Crystal record: Li5HF4 (C2/m)

Li5HF4 was modelled from Cs5HF4 (C2/m) by replacing Cs by Li.

Method
We optimised the atoms and lattice with plane-wave r2SCAN in VASP, keeping the symmetry. We then ran the hybrid HSE06 (VASP) on the result. For comparison we relaxed it with PBEsol (Quantum ESPRESSO) and the machine-learned potential PET-MAD-S 1.6.

Computing times, on virtual CPUs of a shared Intel Xeon server
Method | k-points | One run
r2SCAN (VASP) | 9×9×9 | not given
PBEsol (Quantum ESPRESSO) | 9×9×9 | 1.8 min on 4 CPUs
HSE06 (VASP) | 5×5×5 | not given
PET-MAD-S 1.6 | n/a | under 1 s on 1 CPU
One run is the wall time to compute the 10-atom cell from scratch, at fixed geometry with those k-points, plus any analysis of its bands, orbitals and charges, which differs between methods.

Structure
data_Li5HF4
_symmetry_space_group_name_H-M 'C2/m'
_symmetry_Int_Tables_number 12
_cell_length_a 9.352
_cell_length_b 2.814
_cell_length_c 6.905
_cell_angle_alpha 90
_cell_angle_beta 119.57
_cell_angle_gamma 90
loop_
_atom_site_label
_atom_site_fract_x
_atom_site_fract_y
_atom_site_fract_z
H1 0 0 0.5
F1 0.2003 0 0.2999
F2 0.4002 0 0.0997
Li1 0 0 0
Li2 0.1991 0 0.7991
Li3 0.6007 0 0.3973

Properties
Band gap (eV): r2SCAN gives 7.29, HSE06 gives 7.92, PBEsol gives 6.18
Formation energy (eV/atom): r2SCAN gives −2.671, PBEsol gives −2.454, PET-MAD-S 1.6 gives −2.645
Volume per atom (Å³): r2SCAN gives 7.90, PBEsol gives 8.05, PET-MAD-S 1.6 gives 7.96
Bulk modulus (GPa): PET-MAD-S 1.6 gives 64
Harmonic-mean electron mass (m_e): r2SCAN gives 0.879, PBEsol gives 1.319

In r2SCAN the gap is direct; the valence edge is mainly H s; the conduction edge is mainly Li s, Li p and F p.

Stability
At 0 K, PET-MAD-S 1.6 finds no imaginary vibration in a supercell of 40 atoms.